Y6Co3PdAu2C3 (C2/m)

Y6Co3PdAu2C3 was derived from Y2CoPdC (P4/mmm) by replacing 66.7% of the Pd by Au in an ordered pattern.

Structure relaxed by r2SCAN in the program VASP. Relaxed separately: PBEsol (VASP) and the machine-learned potential PET-OMat-S.

Computing times, on virtual CPUs of a shared Intel Xeon server
Method | k-points | One run
r2SCAN (VASP) | 6×6×4 | 6.7 min on 16 CPUs
PBEsol (VASP) | 6×6×4 | 2.7 min on 16 CPUs
PET-OMat-S | n/a | under 1 s on 1 CPU
One run is the wall time to compute the 15-atom cell from scratch, at fixed geometry with those k-points, plus any analysis of its bands, orbitals and charges, which differs between methods.

The properties listed below are for a state with no moment on Co. The formation energy's elemental references include diamond-cubic C. The density of states is a broadened average over interpolated bands, and can be 20% or more from the value at the Fermi level itself.

Property | Method and value
Formation energy (eV/atom) | r2SCAN gives −0.636, PBEsol gives −0.600, PET-OMat-S gives −0.610
Volume per atom (Å³) | r2SCAN gives 17.90, PBEsol gives 17.42, PET-OMat-S gives 18.08
Bulk modulus (GPa) | PET-OMat-S gives 112
Density of states within 0.4 eV of E_F (states/eV per atom) | r2SCAN gives 0.45, PBEsol gives 0.48

It has no band gap in r2SCAN, and the states at the Fermi level are mainly Co d and Y d.

At 0 K, PET-OMat-S finds no imaginary vibration in a supercell of 60 atoms.

data_Y6Co3PdAu2C3
_symmetry_space_group_name_H-M 'C2/m'
_symmetry_Int_Tables_number 12
_cell_length_a 10.087
_cell_length_b 7.054
_cell_length_c 7.91
_cell_angle_alpha 90
_cell_angle_beta 107.39
_cell_angle_gamma 90
loop_
_atom_site_label
_atom_site_fract_x
_atom_site_fract_y
_atom_site_fract_z
C1 0.1664 0 0.167
C2 0 0.5 0.5
Co1 0 0 0
Co2 0.3327 0 0.3347
Y1 0.25 0.25 0
Y2 0.081 0.2514 0.3295
Au1 0.1694 0 0.6651
Pd1 0 0.5 0